Relaxed structures: Sn2Si4C5Ge

In Sn2Si4C5Ge, a fraction x of the Sn atoms was replaced by Pb. Every composition used one cell of 12 atoms with 2 of these sites, and the atoms and the lattice relaxed.

Sn2Si4C5Ge (Cm), relaxed in LDA (CP2K):
{"group": "Cm", "cell": {"a": 17.52, "b": 3.21, "c": 5.882, "beta": 109.24}, "sites": [["C", "2a", 0.0052, 0, 0.9638], ["C", "2a", 0.1722, 0.5, 0.0325], ["C", "2a", 0.3258, 0, 0.9982], ["C", "2a", 0.3402, 0.5, 0.5143], ["C", "2a", 0.4858, 0, 0.5086], ["Ge", "2a", 0.176, 0, 0.4731], ["Si", "2a", 0.1207, 0, 0.08], ["Si", "2a", 0.2898, 0.5, 0.1288], ["Si", "2a", 0.31, 0, 0.6489], ["Si", "2a", 0.4535, 0.5, 0.6206], ["Sn", "2a", 0.112, 0.5, 0.658], ["Sn", "2a", 0.4589, 0, 0.1233]]}

SnPbSi4C5Ge (Cm), unstable to distortion according to a learned potential, relaxed in r2SCAN (VASP):
{"group": "Cm", "cell": {"a": 17.925, "b": 3.235, "c": 6.033, "beta": 108.32}, "sites": [["C", "2a", 0.0069, 0, 0.9622], ["C", "2a", 0.1738, 0.5, 0.0383], ["C", "2a", 0.3242, 0, 0.9994], ["C", "2a", 0.3427, 0.5, 0.5367], ["C", "2a", 0.4803, 0, 0.5009], ["Ge", "2a", 0.1811, 0, 0.4602], ["Pb", "2a", 0.1103, 0.5, 0.6496], ["Si", "2a", 0.1211, 0, 0.0756], ["Si", "2a", 0.2879, 0.5, 0.1235], ["Si", "2a", 0.3115, 0, 0.6592], ["Si", "2a", 0.4527, 0.5, 0.6231], ["Sn", "2a", 0.4575, 0, 0.1212]]}

SnPbSi4C5Ge (Cm), unstable to distortion according to a learned potential, relaxed in PBEsol (VASP):
{"group": "Cm", "cell": {"a": 17.895, "b": 3.227, "c": 5.995, "beta": 108.29}, "sites": [["C", "2a", 0.006, 0, 0.9603], ["C", "2a", 0.1739, 0.5, 0.0421], ["C", "2a", 0.3245, 0, 0.0024], ["C", "2a", 0.3416, 0.5, 0.5278], ["C", "2a", 0.4807, 0, 0.4993], ["Ge", "2a", 0.1819, 0, 0.4593], ["Pb", "2a", 0.1104, 0.5, 0.651], ["Si", "2a", 0.12, 0, 0.0737], ["Si", "2a", 0.289, 0.5, 0.1332], ["Si", "2a", 0.3123, 0, 0.6604], ["Si", "2a", 0.4524, 0.5, 0.6208], ["Sn", "2a", 0.4573, 0, 0.1198]]}

SnPbSi4C5Ge (Cm), unstable to distortion according to a learned potential, relaxed in LDA (CP2K):
{"group": "Cm", "cell": {"a": 17.638, "b": 3.207, "c": 5.919, "beta": 108.68}, "sites": [["C", "2a", 0.0053, 0, 0.9631], ["C", "2a", 0.1729, 0.5, 0.0383], ["C", "2a", 0.3253, 0, 0.0003], ["C", "2a", 0.341, 0.5, 0.5217], ["C", "2a", 0.4826, 0, 0.5027], ["Ge", "2a", 0.1796, 0, 0.4654], ["Pb", "2a", 0.1117, 0.5, 0.6523], ["Si", "2a", 0.1202, 0, 0.0778], ["Si", "2a", 0.2894, 0.5, 0.131], ["Si", "2a", 0.3114, 0, 0.6553], ["Si", "2a", 0.4528, 0.5, 0.6209], ["Sn", "2a", 0.4579, 0, 0.1213]]}

Pb2Si4C5Ge (Cm), relaxed in r2SCAN (VASP) (doubtful: a reported test of magnetic order or of stability may not show what is said of it):
{"group": "Cm", "cell": {"a": 21.141, "b": 3.12, "c": 6.404, "beta": 90.66}, "sites": [["C", "2a", 0.1067, 0, 0.2126], ["C", "2a", 0.231, 0.5, 0.1538], ["C", "2a", 0.356, 0, 0.0897], ["C", "2a", 0.4782, 0.5, 0.9769], ["C", "2a", 0.4985, 0, 0.3938], ["Ge", "2a", 0.3118, 0.5, 0.6781], ["Pb", "2a", 0.0443, 0.5, 0.761], ["Pb", "2a", 0.3954, 0, 0.4415], ["Si", "2a", 0.0199, 0, 0.2466], ["Si", "2a", 0.1469, 0.5, 0.1953], ["Si", "2a", 0.2709, 0, 0.1289], ["Si", "2a", 0.3903, 0.5, 0.9718]]}

Pb2Si4C5Ge (Cm), relaxed in PBEsol (VASP) (doubtful: a reported test of magnetic order or of stability may not show what is said of it):
{"group": "Cm", "cell": {"a": 21.122, "b": 3.12, "c": 6.287, "beta": 91.08}, "sites": [["C", "2a", 0.0017, 0.5, 0.6003], ["C", "2a", 0.0211, 0, 0.026], ["C", "2a", 0.1431, 0.5, 0.9128], ["C", "2a", 0.2688, 0, 0.8507], ["C", "2a", 0.3932, 0.5, 0.7821], ["Ge", "2a", 0.1918, 0, 0.3224], ["Pb", "2a", 0.1049, 0.5, 0.5543], ["Pb", "2a", 0.4546, 0, 0.2365], ["Si", "2a", 0.1089, 0, 0.0319], ["Si", "2a", 0.2286, 0.5, 0.8775], ["Si", "2a", 0.3531, 0, 0.8053], ["Si", "2a", 0.4802, 0.5, 0.7501]]}

Pb2Si4C5Ge (Cm), relaxed in LDA (CP2K) (doubtful: a reported test of magnetic order or of stability may not show what is said of it):
{"group": "Cm", "cell": {"a": 20.864, "b": 3.086, "c": 6.208, "beta": 91.53}, "sites": [["C", "2a", 0.1071, 0, 0.2254], ["C", "2a", 0.2311, 0.5, 0.1476], ["C", "2a", 0.357, 0, 0.0863], ["C", "2a", 0.4791, 0.5, 0.9761], ["C", "2a", 0.4976, 0, 0.4035], ["Ge", "2a", 0.3094, 0.5, 0.6679], ["Pb", "2a", 0.0445, 0.5, 0.7646], ["Pb", "2a", 0.3948, 0, 0.4401], ["Si", "2a", 0.02, 0, 0.2545], ["Si", "2a", 0.147, 0.5, 0.1979], ["Si", "2a", 0.2714, 0, 0.121], ["Si", "2a", 0.391, 0.5, 0.9651]]}
